Magnetic moments of ErNi2Pb (Pnma)

The starting structure is that of EuPd2Ge (Pnma), with Eu replaced by Er, Pd replaced by Ni, and Ge replaced by Pb.

VASP relaxed the atoms and the lattice in PBE, with PBE PAW potentials (Ni_pv, Er_3, Pb_d), a 520 eV cutoff, Gaussian smearing of 0.1 eV and 4×4×4 k-points along the computed cell's own vectors. The spins are collinear and spin–orbit coupling is left out, so no moment has an orbital part. An atom's moment is the part within a sphere round it, so the atoms' moments needn't add up to the cell's.

Computing times, on virtual CPUs of a shared Intel Xeon server
Method | k-points | Work | Runs | Total CPU time
PBE (VASP) | 4×4×4 | 1 cell of 16 atoms, relaxed | 4 | 3.8 h
A total includes any relaxation, mostly from another method's geometry, and further runs for band edges, spin states, other properties or references, whose cells and meshes can differ.

A machine-learned potential finds that the relaxed structure, once disturbed, distorts and gains about 25 meV per atom or more. The 4f electrons of Er are frozen in the core, as in Er³⁺, so no computed moment includes theirs. By Hund's rules the free ion has 9 μB, from spin and orbit together, and a crystal's field can lower that. The PBE formation energy is against the pure elements, each relaxed by the same method, and has no fitted corrections. In a test on known compounds, such values lay typically 0.05 eV per atom from measured enthalpies, and over 0.18 in one case of ten. It doesn't show whether the crystal is stable against other compounds.

Net spin moment of the 16-atom cell, without the 4f electrons of Er: PBE gives 0.00 μB
Formation energy: PBE gives −0.215 eV/atom
Volume: PBE gives 18.90 Å³ per atom

In PBE the state given has no atom with a moment of 0.1 μB or more, and no gap or one of under 0.1 eV. Its spins started with sizes of 1.5 μB on Ni. The crystal was first relaxed from a start with parallel spins, and two other patterns of signs were then tried at that geometry. Both ended with much the same moments as the first. An order that wasn't tried may lie lower. The relaxation kept the symmetry of the atoms and their starting spins. Any distortions of under 0.02 Å were then averaged out.

The crystal is orthorhombic, Pnma (No. 62), with a = 7.061 Å, b = 6.820 Å, c = 6.280 Å. These and the sites are of the conventional cell, and the computed one has 16 atoms.

Element | Site | Position | Spin moment in PBE, without the 4f electrons of Er (μB)
Ni | 8d | 0.1837, 0.0610, 0.5373 | 0.00
Er | 4c | 0.0144, 1/4, 0.1837 | 0.00
Pb | 4c | 0.1266, 3/4, 0.3199 | 0.00